Relaxed structures: TaVO5

Shear strain was applied to TaVO5 between [010] and [001]. The strain is the decrease of the right angle between them, in hundredths of a radian. Indices refer to the conventional cell of the ordered crystal (Pmm2). Only the atoms relaxed in the strained cells.

TaVO5 (Pmm2), +1.5% shear strain between [010] and [001], relaxed in r2SCAN (VASP):
{"group": "Pm", "cell": {"a": 3.931, "b": 3.719, "c": 12.414, "beta": 90.86}, "sites": [["O", "1a", 0.0018, 0, 0.9998], ["O", "1a", 0.4962, 0, 0.1427], ["O", "1a", 0.4971, 0, 0.8591], ["O", "1a", 0.993, 0, 0.3015], ["O", "1a", 0.9939, 0, 0.6984], ["O", "1b", 0.0053, 0.5, 0.1705], ["O", "1b", 0.0081, 0.5, 0.8291], ["O", "1b", 0.4762, 0.5, 0.346], ["O", "1b", 0.4778, 0.5, 0.6534], ["O", "1b", 0.9828, 0.5, 0.4998], ["Ta", "1b", 0.9434, 0.5, 0.3464], ["Ta", "1b", 0.9452, 0.5, 0.6529], ["V", "1a", 0.0891, 0, 0.1401], ["V", "1a", 0.0902, 0, 0.8602]]}

TaVO5 (Pmm2), +1.5% shear strain between [010] and [001], relaxed in PBE (VASP):
{"group": "Pm", "cell": {"a": 3.983, "b": 3.744, "c": 12.511, "beta": 90.86}, "sites": [["O", "1a", 0.0019, 0, 0.9998], ["O", "1a", 0.4927, 0, 0.1417], ["O", "1a", 0.4939, 0, 0.8604], ["O", "1a", 0.9938, 0, 0.3022], ["O", "1a", 0.9955, 0, 0.6977], ["O", "1b", 0.0054, 0.5, 0.171], ["O", "1b", 0.0083, 0.5, 0.8286], ["O", "1b", 0.4788, 0.5, 0.3466], ["O", "1b", 0.4807, 0.5, 0.6525], ["O", "1b", 0.9841, 0.5, 0.4998], ["Ta", "1b", 0.9409, 0.5, 0.3468], ["Ta", "1b", 0.9431, 0.5, 0.6525], ["V", "1a", 0.0898, 0, 0.14], ["V", "1a", 0.0912, 0, 0.8603]]}

TaVO5 (Pmm2), +3% shear strain between [010] and [001], relaxed in r2SCAN (VASP):
{"group": "Pm", "cell": {"a": 3.932, "b": 3.719, "c": 12.415, "beta": 91.72}, "sites": [["O", "1a", 0.0019, 0, 0.9996], ["O", "1a", 0.4955, 0, 0.1437], ["O", "1a", 0.4975, 0, 0.86], ["O", "1a", 0.9928, 0, 0.3015], ["O", "1a", 0.9946, 0, 0.6983], ["O", "1b", 0.0036, 0.5, 0.1703], ["O", "1b", 0.0093, 0.5, 0.829], ["O", "1b", 0.4756, 0.5, 0.3456], ["O", "1b", 0.4787, 0.5, 0.6531], ["O", "1b", 0.9828, 0.5, 0.4997], ["Ta", "1b", 0.9425, 0.5, 0.3461], ["Ta", "1b", 0.9462, 0.5, 0.6525], ["V", "1a", 0.0883, 0, 0.1402], ["V", "1a", 0.0906, 0, 0.8603]]}

TaVO5 (Pmm2), +3% shear strain between [010] and [001], relaxed in PBE (VASP):
{"group": "Pm", "cell": {"a": 3.983, "b": 3.744, "c": 12.512, "beta": 91.72}, "sites": [["O", "1a", 0.0021, 0, 0.9996], ["O", "1a", 0.4921, 0, 0.1428], ["O", "1a", 0.4944, 0, 0.8613], ["O", "1a", 0.993, 0, 0.3022], ["O", "1a", 0.9966, 0, 0.6976], ["O", "1b", 0.0037, 0.5, 0.1708], ["O", "1b", 0.0095, 0.5, 0.8284], ["O", "1b", 0.4777, 0.5, 0.3462], ["O", "1b", 0.4818, 0.5, 0.6522], ["O", "1b", 0.984, 0.5, 0.4997], ["Ta", "1b", 0.9397, 0.5, 0.3464], ["Ta", "1b", 0.9442, 0.5, 0.6522], ["V", "1a", 0.0892, 0, 0.1402], ["V", "1a", 0.0918, 0, 0.8604]]}

TaVO5 (Pmm2), +4.5% shear strain between [010] and [001], relaxed in r2SCAN (VASP):
{"group": "Pm", "cell": {"a": 3.932, "b": 3.719, "c": 12.417, "beta": 92.58}, "sites": [["O", "1a", 0.0023, 0, 0.9995], ["O", "1a", 0.4948, 0, 0.1448], ["O", "1a", 0.4979, 0, 0.8608], ["O", "1a", 0.9926, 0, 0.3016], ["O", "1a", 0.9954, 0, 0.6982], ["O", "1b", 0.0017, 0.5, 0.17], ["O", "1b", 0.0105, 0.5, 0.8288], ["O", "1b", 0.4749, 0.5, 0.3452], ["O", "1b", 0.4797, 0.5, 0.6529], ["O", "1b", 0.9828, 0.5, 0.4995], ["Ta", "1b", 0.9415, 0.5, 0.3457], ["Ta", "1b", 0.9472, 0.5, 0.6522], ["V", "1a", 0.0874, 0, 0.1404], ["V", "1a", 0.0911, 0, 0.8604]]}

TaVO5 (Pmm2), +4.5% shear strain between [010] and [001], relaxed in PBE (VASP):
{"group": "Pm", "cell": {"a": 3.984, "b": 3.744, "c": 12.514, "beta": 92.58}, "sites": [["O", "1a", 0.0025, 0, 0.9994], ["O", "1a", 0.4914, 0, 0.1439], ["O", "1a", 0.4948, 0, 0.8623], ["O", "1a", 0.9925, 0, 0.3023], ["O", "1a", 0.9979, 0, 0.6975], ["O", "1b", 0.0019, 0.5, 0.1705], ["O", "1b", 0.0107, 0.5, 0.8283], ["O", "1b", 0.4768, 0.5, 0.3457], ["O", "1b", 0.4831, 0.5, 0.6518], ["O", "1b", 0.984, 0.5, 0.4995], ["Ta", "1b", 0.9385, 0.5, 0.3461], ["Ta", "1b", 0.9455, 0.5, 0.6518], ["V", "1a", 0.0883, 0, 0.1403], ["V", "1a", 0.0922, 0, 0.8606]]}
